Relaxed structures: FeGa2S4

Biaxial strain was applied to a sheet of FeGa2S4 in its plane. Positive strain is tensile. Only the atoms relaxed in the strained cells.

A sheet of FeGa2S4, +0.75% biaxial strain in its plane, spin-polarized, relaxed in PBEsol (GPAW):
7
Lattice="-3.6306 0 0 1.8153 -3.1442 0 0 0 22.0983" pbc="T T F"
S -1.815 -1.048 6.517
Ga 0 -2.096 7.569
S 0 -2.096 9.801
Fe 0 0 11.049
S -1.815 -1.048 12.297
Ga -1.815 -1.048 14.529
S 0 -2.096 15.582

A sheet of FeGa2S4, +1.5% biaxial strain in its plane, spin-polarized, relaxed in PBEsol (GPAW):
7
Lattice="-3.6576 0 0 1.8288 -3.1676 0 0 0 22.0983" pbc="T T F"
S -1.829 -1.056 6.538
Ga 0 -2.112 7.576
S 0 -2.112 9.807
Fe 0 0 11.049
S -1.829 -1.056 12.292
Ga -1.829 -1.056 14.523
S 0 -2.112 15.56

A sheet of FeGa2S4, +2.25% biaxial strain in its plane, spin-polarized, relaxed in PBEsol (GPAW):
7
Lattice="-3.6847 0 0 1.8423 -3.191 0 0 0 22.0983" pbc="T T F"
S -1.842 -1.064 6.561
Ga 0 -2.127 7.583
S 0 -2.127 9.814
Fe 0 0 11.049
S -1.842 -1.064 12.285
Ga -1.842 -1.064 14.515
S 0 -2.127 15.538
